Monoclinic Pb2MgSn3S6 from first principles

This crystal was derived from Pb2CdSn3S6 (C2/m; itself made from PbSnS2 by substitution) by replacing Cd by Mg.

VASP relaxed the cell in PBEsol, with PBE PAW potentials (Mg, S, Sn_d, Pb_d), a 450 eV cutoff, Gaussian smearing of 0.02 eV. That geometry also served for the hybrid HSE06 (VASP). A copy was also relaxed with the machine-learned potential PET-MAD-S 1.6.

Computing times, on virtual CPUs of a shared Intel Xeon server
Method | k-points | One run
PBEsol (VASP) | 7×4×7 | not given
r2SCAN (GPAW) | 7×4×7 | 17 min on 8 CPUs
HSE06 (VASP) | 4×2×4 | not given
PET-MAD-S 1.6 | n/a | under 1 s on 1 CPU
One run is the wall time to compute the 12-atom cell from scratch, at fixed geometry with those k-points, plus any analysis of its bands, orbitals and charges, which differs between methods. Semilocal runs correct the energies, forces and stresses of HSE06 (VASP) for a coarse k-mesh, and a single run's time leaves them out.

Spin-orbit coupling is left out of the properties listed below, though the crystal holds Pb. The formation energy's elemental references include the S8 molecule. Optical values are for the mean permittivity over polarisations, from direct transitions, broadened by 0.1 eV or more, and lack excitons, local fields and phonons. They have a k-mesh of their own (10×6×10), which can leave them a few per cent off. For HSE06 they come from the transitions of PBEsol, all moved by the difference between the direct gaps, which can jump by a few tenths of an eV where that gap changes its k-point or its bands. The onset of absorption is not the band gap. In tests on known crystals, it was typically 23% too low in PBEsol and 8% too low in r2SCAN, but 9% too high with the hybrid HSE06. The HSE06 k-mesh is coarse, which can put its gap about 0.05 eV off.

The crystal is monoclinic (C2/m). Its primitive cell in POSCAR format:
Pb2MgSn3S6
1.0
0 4.0508 0
-1.8992 0 7.9126
8.8668 -2.0254 0.0325
S Mg Sn Pb
6 1 3 2
Direct
0.5047 0.2693 0.0093
0.1626 0.0896 0.3252
0.8374 0.9104 0.6748
0.4953 0.7307 0.9907
0.147 0.5712 0.294
0.853 0.4288 0.706
0 0.5 0
0.3398 0.6603 0.6796
0.6602 0.3397 0.3204
0 0 0
0.6651 0.8311 0.3302
0.3349 0.1689 0.6698

Band gap (eV): PBEsol gives 0.28, HSE06 gives 0.77
Formation energy (eV/atom): PBEsol gives −0.624, PET-MAD-S 1.6 gives −0.702
Volume per atom (Å³): PBEsol gives 23.70, PET-MAD-S 1.6 gives 24.98
Onset of strong absorption (10 per μm), in eV: PBEsol gives 1.36, HSE06 gives 1.68
Reflectance at 589 nm (%): PBEsol gives 50.4, HSE06 gives 45.9
Refractive index at 589 nm: PBEsol gives 5.06, HSE06 gives 4.96

At 0 K, PET-MAD-S 1.6 finds it unstable, with imaginary vibration at the zone centre (down to 70i cm⁻¹).